Crystal record: NbWAl10 (P321)

This crystal was derived from MoAl5 (P6322) by replacing Mo by W, then making a 2 + 2 superlattice of W and Nb (0001) planes.

Method
GPAW relaxed the cell in PBEsol, with GPAW's PBE PAW data sets, plane waves to 500 eV, Gaussian smearing of 0.1 eV. A copy was also relaxed with the machine-learned potential PET-MAD-S 1.6.

Computing times, on virtual CPUs of a shared server
Method | k-points | One run
PBEsol (GPAW) | 7×7×2 | 2.4 min on 6 CPUs
PET-MAD-S 1.6 | n/a | under 1 s on 1 CPU
One run is the wall time to compute the 24-atom cell from scratch, at fixed geometry with those k-points, plus any analysis of its bands, orbitals and charges, which differs between methods.

The density of states is a broadened average over interpolated bands, and can be 20% or more from the value at the Fermi level itself. The orbitals' densities at the program's own Fermi level add up to more than the PBEsol density of states. Two such values in three are over 10% too low, and some by half.

Structure
data_NbWAl10
_symmetry_space_group_name_H-M 'P321'
_symmetry_Int_Tables_number 150
_cell_length_a 4.922
_cell_length_b 4.922
_cell_length_c 17.857
_cell_angle_alpha 90
_cell_angle_beta 90
_cell_angle_gamma 120
loop_
_atom_site_label
_atom_site_fract_x
_atom_site_fract_y
_atom_site_fract_z
Al1 0.3386 0.0076 0.252
Al2 0 0.6646 0
Al3 0 0.6631 0.5
Al4 0 0 0.1256
Al5 0 0 0.3759
Al6 0.6667 0.3333 0.126
Al7 0.3333 0.6667 0.3757
Nb1 0.3333 0.6667 0.1276
W1 0.6667 0.3333 0.3775

Properties
Method | Formation energy (eV/atom) | Volume per atom (Å³) | Bulk modulus (GPa) | Density of states within 0.4 eV of E_F (states/eV per atom)
PBEsol | −0.187 | 15.61 | n/a | 0.31
PET-MAD-S 1.6 | −0.207 | 15.51 | 112 | n/a

It has no band gap in PBEsol, and the states at the Fermi level are mainly Nb d and Al p.

Stability
At 0 K, PET-MAD-S 1.6 finds no imaginary vibration at the zone centre.